Relaxed structures: BaWO4

In BaWO4, one W atom in 4 was replaced by Re or Ir. All runs used one cell of 24 atoms, in which the atoms and the lattice relaxed.

Re substituting for W in BaWO4 (I41/a), 1 in 4, spin-polarized, relaxed in r2SCAN (VASP):
24
Lattice="4.0004 6.3314 -0.0261 4.0004 -6.3314 -0.0261 -0.0534 0 -8.0045" pbc="T T T"
O 5.339 -0.603 -7.59
O 4.425 2.473 -7.551
Ba 6.954 1.544 -7.05
Re 2.954 1.59 -7.023
O 5.482 -3.858 -6.522
O 0.568 -0.603 -6.457
O 3.481 0.707 -5.552
O 2.38 -2.606 -5.442
W 0.969 -1.585 -5.012
Ba 4.947 -1.582 -5.024
O 3.523 3.777 -4.615
O 6.579 0.566 -4.472
O 1.422 -0.573 -3.601
O 4.406 -3.74 -3.423
Ba 2.98 1.621 -3.021
W 6.981 1.579 -3.047
O 5.555 2.591 -2.646
O 4.538 -0.573 -2.442
O 7.383 0.566 -1.623
O 2.438 3.777 -1.428
Ba 1.013 -1.582 -1.018
W 4.992 -1.585 -1.031
O 3.581 -2.606 -0.601
O 2.479 0.707 -0.49

Re substituting for W in BaWO4 (I41/a), 1 in 4, spin-polarized, relaxed in PBEsol (VASP):
24
Lattice="3.9737 6.2649 -0.0265 3.9737 -6.2649 -0.0265 -0.052 0 -7.9505" pbc="T T T"
O 5.292 -0.585 -7.527
O 4.417 2.458 -7.486
Ba 6.909 1.527 -7.003
Re 2.935 1.573 -6.976
O 5.427 -3.807 -6.494
O 0.578 -0.585 -6.426
O 3.444 0.687 -5.495
O 2.381 -2.589 -5.393
W 0.963 -1.568 -4.976
Ba 4.915 -1.565 -4.993
O 3.484 3.724 -4.598
O 6.544 0.55 -4.458
O 1.401 -0.557 -3.556
O 4.392 -3.689 -3.392
Ba 2.961 1.604 -3.001
W 6.935 1.563 -3.028
O 5.503 2.575 -2.637
O 4.521 -0.557 -2.446
O 7.325 0.55 -1.597
O 2.438 3.724 -1.405
Ba 1.006 -1.565 -1.009
W 4.959 -1.568 -1.027
O 3.541 -2.589 -0.609
O 2.478 0.687 -0.507

Ir substituting for W in BaWO4 (I41/a), 1 in 4, spin-polarized, relaxed in r2SCAN (VASP):
24
Lattice="3.9948 6.3584 -0.0252 3.9948 -6.3584 -0.0252 -0.0551 0 -7.9973" pbc="T T T"
O 5.336 -0.628 -7.574
O 4.437 2.456 -7.607
Ba 6.943 1.532 -7.042
Ir 2.948 1.599 -7.017
O 5.453 -3.902 -6.452
O 0.56 -0.628 -6.459
O 3.539 0.742 -5.528
O 2.376 -2.624 -5.443
W 0.972 -1.594 -5.008
Ba 4.946 -1.588 -5.007
O 3.518 3.81 -4.588
O 6.573 0.57 -4.465
O 1.442 -0.571 -3.61
O 4.4 -3.755 -3.415
W 2.975 -4.77 -3.018
Ba 2.975 1.643 -3.018
O 5.546 2.604 -2.646
O 4.509 -0.571 -2.426
O 7.368 0.57 -1.621
O 2.433 3.81 -1.448
Ba 1.005 -1.588 -1.029
W 4.979 -1.594 -1.028
O 3.575 -2.624 -0.593
O 2.412 0.742 -0.507

Ir substituting for W in BaWO4 (I41/a), 1 in 4, spin-polarized, relaxed in PBEsol (VASP):
24
Lattice="3.9682 6.2949 -0.0266 3.9682 -6.2949 -0.0266 -0.0516 0 -7.9422" pbc="T T T"
O 4.432 2.426 -7.551
O 5.298 -0.617 -7.511
Ba 6.899 1.515 -6.996
Ir 2.931 1.583 -6.969
O 5.398 -3.869 -6.414
O 0.564 -0.617 -6.428
O 3.511 0.734 -5.471
O 2.375 -2.609 -5.395
W 0.965 -1.578 -4.969
Ba 4.913 -1.571 -4.978
O 3.477 3.764 -4.564
O 6.538 0.557 -4.452
O 1.424 -0.553 -3.566
O 4.387 -3.704 -3.384
W 2.957 -4.719 -2.998
Ba 2.957 1.628 -2.998
O 5.495 2.591 -2.639
O 4.49 -0.553 -2.431
O 7.312 0.557 -1.598
O 2.437 3.764 -1.432
Ba 1.001 -1.571 -1.019
W 4.948 -1.578 -1.028
O 3.539 -2.609 -0.602
O 2.402 0.734 -0.526
